Relaxed structures: SrI2

In SrI2, every I atom was replaced by Cl or Br. Each began in the structure of SrI2, and the atoms and the lattice relaxed within its symmetry.

SrI2 (R-3m), relaxed in rVV10 (our DFT code):
{"group": "R-3m", "cell": {"a": 4.774, "c": 20.564}, "sites": [["I", "6c", 0, 0, 0.2449], ["Sr", "3a", 0, 0, 0]]}

SrI2 (R-3m), relaxed in optB88-vdW (CP2K):
{"group": "R-3m", "cell": {"a": 4.752, "c": 21.044}, "sites": [["I", "6c", 0, 0, 0.2468], ["Sr", "3a", 0, 0, 0]]}

SrCl2 (Fm-3m), relaxed in BEEF-vdW (VASP):
{"group": "Fm-3m", "cell": {"a": 7.096}, "sites": [["Cl", "8c", 0.25, 0.25, 0.25], ["Sr", "4a", 0, 0, 0]]}

SrBr2 (Fm-3m), relaxed in HSE06+D3 (VASP):
{"group": "Fm-3m", "cell": {"a": 7.372}, "sites": [["Br", "8c", 0.25, 0.25, 0.25], ["Sr", "4a", 0, 0, 0]]}

SrBr2 (Fm-3m), relaxed in rVV10 (our DFT code):
{"group": "Fm-3m", "cell": {"a": 7.399}, "sites": [["Br", "8c", 0.25, 0.25, 0.25], ["Sr", "4a", 0, 0, 0]]}

SrBr2 (Fm-3m), relaxed in r2SCAN+D3(BJ) (our DFT code):
{"group": "Fm-3m", "cell": {"a": 7.359}, "sites": [["Br", "8c", 0.25, 0.25, 0.25], ["Sr", "4a", 0, 0, 0]]}

SrBr2 (Fm-3m), relaxed in BEEF-vdW (VASP):
{"group": "Fm-3m", "cell": {"a": 7.522}, "sites": [["Br", "8c", 0.25, 0.25, 0.25], ["Sr", "4a", 0, 0, 0]]}

SrBr2 (Fm-3m), relaxed in optB88-vdW (CP2K):
{"group": "Fm-3m", "cell": {"a": 7.412}, "sites": [["Br", "8c", 0.25, 0.25, 0.25], ["Sr", "4a", 0, 0, 0]]}
